SrIrCd4 (Pmma)

The starting structure is that of CaIrIn4 (Pmma), with In replaced by Cd and Ca replaced by Sr.

The geometry is from PBEsol (Quantum ESPRESSO, 45 Ry cutoff) under symmetry constraints. Values from the machine-learned potential PET-MAD-S 1.6 follow a separate relaxation.

Computing times, on virtual CPUs of a shared server
Method | k-points | One run
PBEsol (Quantum ESPRESSO) | 4×7×4 | 5.2 min on 8 CPUs
r2SCAN (VASP) | 4×7×4 | not given
PET-MAD-S 1.6 | n/a | under 1 s on 1 CPU
One run is the wall time to compute the 12-atom cell from scratch, at fixed geometry with those k-points, plus any analysis of its bands, orbitals and charges, which differs between methods.

The density of states is a broadened average over interpolated bands, and can be 20% or more from the value at the Fermi level itself. The k-mesh alone can make changes of about 3% in the density of states, so its trend here is hardly resolved.

Formation energy (eV/atom): PBEsol gives −0.154, PET-MAD-S 1.6 gives −0.200
Volume per atom (Å³): PBEsol gives 22.99, PET-MAD-S 1.6 gives 23.75
Bulk modulus (GPa): PET-MAD-S 1.6 gives 51
Density of states within 0.4 eV of E_F (states/eV per atom): PBEsol gives 0.44

It has no band gap in PBEsol, and the states at the Fermi level are mainly Cd p and Ir d.

At 0 K, PET-MAD-S 1.6 finds no imaginary vibration in a supercell of 24 atoms.

data_SrIrCd4
_symmetry_space_group_name_H-M 'Pmma'
_symmetry_Int_Tables_number 51
_cell_length_a 8.533
_cell_length_b 4.322
_cell_length_c 7.481
_cell_angle_alpha 90
_cell_angle_beta 90
_cell_angle_gamma 90
loop_
_atom_site_label
_atom_site_fract_x
_atom_site_fract_y
_atom_site_fract_z
Sr1 0.25 0 0.3978
Cd1 0 0 0
Cd2 0.0623 0.5 0.6898
Cd3 0.25 0.5 0.0413
Ir1 0.75 0 0.2083